Computed properties of In5P2As3 (R3m)

The starting structure is that of InAs (F-43m), with 2/5 of the As replaced by P in one ordered arrangement.

How was it computed?
PBEsol: plane-wave DFT, gave the structure
PET-MAD-S 1.6: machine-learned potential, relaxed for itself
r2SCAN: meta-GGA DFT, at the PBEsol geometry

Computing times, on virtual CPUs of a shared Intel Xeon (Granite Rapids) server
Method | k-points | One run
PBEsol | 7×7×7 | 70 s on 4 CPUs
r2SCAN | 7×7×7 | 3.8 min on 1 CPU
PET-MAD-S 1.6 | n/a | under 1 s on 1 CPU
One run is the wall time to compute the 10-atom cell from scratch, at fixed geometry with those k-points, plus any analysis of its bands, orbitals and charges, which differs between methods.

The formation energy's elemental references include orthorhombic P.

Where are the atoms?
The crystal is trigonal (R3m). Its primitive cell in extended XYZ format, in Å:
10
Lattice="2.1223 3.676 0 -2.1223 3.676 0 0 -2.4507 17.3306" pbc="T T T"
P 0 4.901 17.303
P 0 0 10.409
As 0 2.451 13.87
As 0 4.901 6.975
As 0 2.451 3.435
In 0 2.451 16.503
In 0 0 12.959
In 0 4.901 9.609
In 0 2.451 6.064
In 0 0 2.522

What is known of its stability?
At 0 K, PET-MAD-S 1.6 finds no imaginary vibration in a supercell of 40 atoms.

What does the calculation predict?
Band gap (eV): PBEsol gives 0.00, r2SCAN gives 0.44
Formation energy (eV/atom): PBEsol gives −0.194, PET-MAD-S 1.6 gives −0.373
Volume per atom (Å³): PBEsol gives 27.04, PET-MAD-S 1.6 gives 27.31
Bulk modulus (GPa): PET-MAD-S 1.6 gives 59
Harmonic-mean electron mass (m_e): r2SCAN gives 0.034
Harmonic-mean hole mass (m_e): r2SCAN gives 0.09

It has no band gap in PBEsol.

What has been measured?
The measured band gap is 0.794 eV at 77 K (Liu et al., 2014; on samples of about this composition whose sites are disordered), while PBEsol gives 0.00 eV.